Relaxed structures: Ti2V2N3

In Ti2V2N3, every V atom was replaced by Zr, Nb or Mo. Each began in the structure of Ti2V2N3, and the atoms and the lattice relaxed within its symmetry.

Ti2V2N3 (C2/m), relaxed in PBEsol (our DFT code):
{"group": "C2/m", "cell": {"a": 9.776, "b": 2.933, "c": 5.021, "beta": 104.2}, "sites": [["N", "2a", 0, 0, 0], ["N", "4i", 0.2459, 0, 0.7511], ["Ti", "4i", 0.1207, 0.5, 0.8644], ["V", "4i", 0.1424, 0, 0.3569]]}

Ti2V2N3 (C2/m), relaxed in SOGGA (VASP):
{"group": "C2/m", "cell": {"a": 9.761, "b": 2.927, "c": 5.01, "beta": 104.12}, "sites": [["N", "2a", 0, 0, 0], ["N", "4i", 0.2462, 0, 0.7514], ["Ti", "4i", 0.1207, 0.5, 0.8639], ["V", "4i", 0.1419, 0, 0.3573]]}

Ti2Zr2N3 (C2/m), relaxed in PBEsol (our DFT code):
{"group": "C2/m", "cell": {"a": 10.102, "b": 3.067, "c": 5.458, "beta": 98.73}, "sites": [["N", "2a", 0, 0, 0], ["N", "4i", 0.2457, 0, 0.7639], ["Ti", "4i", 0.1317, 0.5, 0.898], ["Zr", "4i", 0.1263, 0, 0.3712]]}

Ti2Zr2N3 (C2/m), relaxed in SOGGA (VASP):
{"group": "C2/m", "cell": {"a": 10.085, "b": 3.062, "c": 5.448, "beta": 98.72}, "sites": [["N", "2a", 0, 0, 0], ["N", "4i", 0.2457, 0, 0.7638], ["Ti", "4i", 0.1316, 0.5, 0.8979], ["Zr", "4i", 0.1263, 0, 0.3714]]}

Ti2Nb2N3 (C2/m), relaxed in PBEsol (our DFT code):
{"group": "C2/m", "cell": {"a": 9.974, "b": 3.005, "c": 5.246, "beta": 99.54}, "sites": [["N", "2a", 0, 0, 0], ["N", "4i", 0.2471, 0, 0.7601], ["Nb", "4i", 0.1263, 0, 0.3734], ["Ti", "4i", 0.1279, 0.5, 0.8872]]}

Ti2Nb2N3 (C2/m), relaxed in SOGGA (VASP):
{"group": "C2/m", "cell": {"a": 9.951, "b": 2.999, "c": 5.231, "beta": 99.58}, "sites": [["N", "2a", 0, 0, 0], ["N", "4i", 0.2474, 0, 0.7598], ["Nb", "4i", 0.1264, 0, 0.373], ["Ti", "4i", 0.1279, 0.5, 0.8863]]}

Ti2Mo2N3 (C2/m), relaxed in PBEsol (our DFT code):
{"group": "C2/m", "cell": {"a": 9.834, "b": 2.934, "c": 5.252, "beta": 102.03}, "sites": [["Mo", "4i", 0.1349, 0, 0.3831], ["N", "2a", 0, 0, 0], ["N", "4i", 0.2475, 0, 0.7663], ["Ti", "4i", 0.1167, 0.5, 0.8773]]}

Ti2Mo2N3 (C2/m), relaxed in SOGGA (VASP):
{"group": "C2/m", "cell": {"a": 9.811, "b": 2.929, "c": 5.227, "beta": 101.77}, "sites": [["Mo", "4i", 0.1339, 0, 0.3825], ["N", "2a", 0, 0, 0], ["N", "4i", 0.2483, 0, 0.7663], ["Ti", "4i", 0.1168, 0.5, 0.8751]]}

Ti2Zr2N3 (C2/m), held on the lattice of Ti2V2N3, relaxed in r2SCAN (our DFT code):
{"group": "C2/m", "cell": {"a": 9.837, "b": 2.947, "c": 5.05, "beta": 104.31}, "sites": [["N", "2a", 0, 0, 0], ["N", "4i", 0.2469, 0, 0.7752], ["Ti", "4i", 0.1246, 0.5, 0.8787], ["Zr", "4i", 0.1268, 0, 0.3758]]}

Ti2Zr2N3 (C2/m), held on the lattice of Ti2V2N3, relaxed in PBEsol (our DFT code):
{"group": "C2/m", "cell": {"a": 9.776, "b": 2.933, "c": 5.021, "beta": 104.2}, "sites": [["N", "2a", 0, 0, 0], ["N", "4i", 0.2471, 0, 0.7749], ["Ti", "4i", 0.1244, 0.5, 0.8792], ["Zr", "4i", 0.1273, 0, 0.3757]]}

Ti2Zr2N3 (C2/m), held on the lattice of Ti2V2N3, relaxed in SOGGA (VASP):
{"group": "C2/m", "cell": {"a": 9.756, "b": 2.927, "c": 5.01, "beta": 104.02}, "sites": [["N", "2a", 0, 0, 0], ["N", "4i", 0.2473, 0, 0.7749], ["Ti", "4i", 0.1244, 0.5, 0.8792], ["Zr", "4i", 0.1272, 0, 0.376]]}
